Relaxed structures: TaSnSe4

In TaSnSe4, every Ta atom was replaced by Ge or Pt. Each began in the structure of TaSnSe4, and the atoms and the lattice relaxed within its symmetry.

TaSnSe4 (P-3m1), relaxed in r2SCAN+rVV10 (VASP):
{"group": "P-3m1", "cell": {"a": 3.669, "c": 12.496}, "sites": [["Se", "2d", "1/3", "2/3", 0.1246], ["Se", "2d", "1/3", "2/3", 0.6303], ["Sn", "1b", 0, 0, 0.5], ["Ta", "1a", 0, 0, 0]]}

GeSnSe4 (P-3m1), relaxed in PBE+D3(BJ) (VASP):
{"group": "P-3m1", "cell": {"a": 3.734, "c": 11.793}, "sites": [["Ge", "1a", 0, 0, 0], ["Se", "2d", "1/3", "2/3", 0.1251], ["Se", "2d", "1/3", "2/3", 0.6385], ["Sn", "1b", 0, 0, 0.5]]}

GeSnSe4 (P-3m1), held on the lattice of TaSnSe4, relaxed in PBE+D3(BJ) (VASP):
{"group": "P-3m1", "cell": {"a": 3.648, "c": 12.146}, "sites": [["Ge", "1a", 0, 0, 0], ["Se", "2d", "1/3", "2/3", 0.1235], ["Se", "2d", "1/3", "2/3", 0.637], ["Sn", "1b", 0, 0, 0.5]]}
